Relaxed structures: Mo3ReS8

One point defect at a time was put into Mo3ReS8: S vacancy (site 4 of 4); Mo vacancy (site 1 of 2); Re-on-Mo antisite (site 1 of 2). The perfect cell has 24 atoms. Its lattice was held, and the atoms relaxed.

A neutral S vacancy (site 4 of 4) in Mo3ReS8 (Imm2), 24-atom cell, relaxed in PBE+D3(BJ):
23
Lattice="-6.2666 0 0 -3.1333 0 5.454 1.5666 12.0663 2.727" pbc="T T T"
S -4.701 1.534 0.868
S -1.566 1.526 0.915
S -3.133 4.474 1.819
S -0.001 4.476 1.82
S -3.134 7.614 1.821
S 0.001 7.614 1.818
S -6.249 1.535 3.62
S -3.15 1.539 3.615
Mo -6.266 6.047 3.636
Mo -3.133 6.043 3.636
S 0.002 10.501 3.641
Re -7.838 0.054 4.506
S -4.701 4.478 4.547
S -1.566 4.475 4.545
S -4.697 7.615 4.546
S -1.569 7.614 4.546
Mo -4.665 12.058 4.549
Mo -1.602 12.058 4.547
Mo -7.833 6.043 6.362
Mo -4.7 6.046 6.363
S -4.703 10.519 6.403
S -1.565 10.515 6.397
Re -3.13 12.047 7.286

A neutral Mo vacancy (site 1 of 2) in Mo3ReS8 (Imm2), 24-atom cell, relaxed in PBE+D3(BJ):
23
Lattice="-6.2666 0 0 -3.1333 0 5.454 1.5666 12.0663 2.727" pbc="T T T"
S -4.707 1.601 0.893
S -1.566 1.587 0.884
Mo -6.266 0 1.758
S -3.114 7.538 1.756
S -3.102 4.489 1.931
S -0.246 4.331 1.987
S -3.125 1.557 3.609
Mo -6.331 6.034 3.623
S -3.143 10.461 3.619
S 0.004 10.464 3.609
S -6.27 1.522 3.651
Mo -3.093 6.014 3.665
S -1.561 7.763 4.262
S -4.707 7.583 4.518
Mo -1.573 12.061 4.471
S -4.727 4.499 4.573
S -7.85 4.709 4.89
S -1.561 10.505 6.334
Mo -4.675 6.075 6.394
S -4.701 10.531 6.375
S -2.888 7.387 7.118
Re -6.301 12.061 7.319
Re -3.096 12.059 7.302

A neutral Re-on-Mo antisite (site 1 of 2) in Mo3ReS8 (Imm2), 24-atom cell, relaxed in PBE+D3(BJ):
24
Lattice="-6.2666 0 0 -3.1333 0 5.454 1.5666 12.0663 2.727" pbc="T T T"
S -1.565 1.577 0.898
S -4.7 1.691 0.918
Mo -6.191 0.001 1.724
Mo -3.206 0.001 1.723
S -3.139 4.457 1.818
S 0.003 4.458 1.816
S -3.144 7.604 1.81
S 0.008 7.604 1.811
S -6.298 1.522 3.629
S -3.1 1.519 3.633
Mo -6.254 6.035 3.638
Mo -3.148 6.037 3.639
S -3.13 10.375 3.642
S 0 10.492 3.621
S -4.701 4.446 4.544
S -4.703 7.617 4.549
Re -4.702 0.003 4.567
S -1.568 4.466 4.558
S -1.565 7.599 4.566
Re -7.829 0.001 4.715
Re -7.834 6.026 6.374
Mo -4.701 6.03 6.351
S -4.729 10.548 6.359
S -1.535 10.554 6.361
